Relaxed structures: GeSi2C3

One point defect at a time was put into GeSi2C3: C vacancy (next to 1 Ge and 3 Si); C vacancy (next to 3 Ge and 1 Si); Ge vacancy. The perfect cell has 24 atoms. Its lattice was held, and the atoms relaxed.

GeSi2C3 (P3m1), relaxed in PBE (VASP):
{"group": "P3m1", "cell": {"a": 3.15, "c": 7.72}, "sites": [["C", "1a", 0, 0, 0.9915], ["C", "1b", "1/3", "2/3", 0.6664], ["C", "1c", "2/3", "1/3", 0.3424], ["Ge", "1a", 0, 0, 0.2511], ["Si", "1b", "1/3", "2/3", 0.9125], ["Si", "1c", "2/3", "1/3", 0.5862]]}

A neutral C vacancy (next to 1 Ge and 3 Si) in GeSi2C3 (P3m1), 24-atom cell, relaxed in PBE (VASP):
{"group": "P3m1", "cell": {"a": 6.299, "c": 7.72}, "sites": [["C", "1b", "1/3", "2/3", 0.3412], ["C", "1c", "2/3", "1/3", 0.6672], ["C", "3d", 0.1669, 0.3339, 0.6667], ["C", "3d", 0.3308, 0.1654, 0.3426], ["C", "3d", 0.5026, 0.0051, 0.996], ["Ge", "1a", 0, 0, 0.2312], ["Ge", "3d", 0.501, 0.002, 0.2548], ["Si", "1b", "1/3", "2/3", 0.5853], ["Si", "1c", "2/3", "1/3", 0.9125], ["Si", "3d", 0.1777, 0.3553, 0.9114], ["Si", "3d", 0.332, 0.166, 0.5857]]}

A neutral C vacancy (next to 3 Ge and 1 Si) in GeSi2C3 (P3m1), 24-atom cell, relaxed in PBE (VASP):
{"group": "P3m1", "cell": {"a": 6.299, "c": 7.72}, "sites": [["C", "1b", "1/3", "2/3", 0.6658], ["C", "1c", "2/3", "1/3", 0.9907], ["C", "3d", 0.1665, 0.3331, 0.9903], ["C", "3d", 0.3344, 0.1672, 0.6651], ["C", "3d", 0.501, 0.0019, 0.3431], ["Ge", "1c", "2/3", "1/3", 0.2498], ["Ge", "3d", 0.1645, 0.329, 0.2524], ["Si", "1a", 0, 0, 0.5893], ["Si", "1b", "1/3", "2/3", 0.9134], ["Si", "3d", 0.0005, 0.5003, 0.5864], ["Si", "3d", 0.3325, 0.1663, 0.9121]]}

A neutral Ge vacancy in GeSi2C3 (P3m1), 24-atom cell, spin-polarized, relaxed in PBE (VASP):
{"group": "P3m1", "cell": {"a": 6.299, "c": 7.72}, "sites": [["C", "1a", 0, 0, 0.9679], ["C", "1b", "1/3", "2/3", 0.3421], ["C", "1c", "2/3", "1/3", 0.6749], ["C", "3d", 0.0013, 0.5006, 0.9913], ["C", "3d", 0.1674, 0.3348, 0.665], ["C", "3d", 0.3616, 0.1808, 0.3488], ["Ge", "3d", 0.0053, 0.5026, 0.2467], ["Si", "1b", "1/3", "2/3", 0.5853], ["Si", "1c", "2/3", "1/3", 0.9171], ["Si", "3d", 0.1668, 0.3337, 0.9131], ["Si", "3d", 0.3342, 0.1671, 0.5891]]}
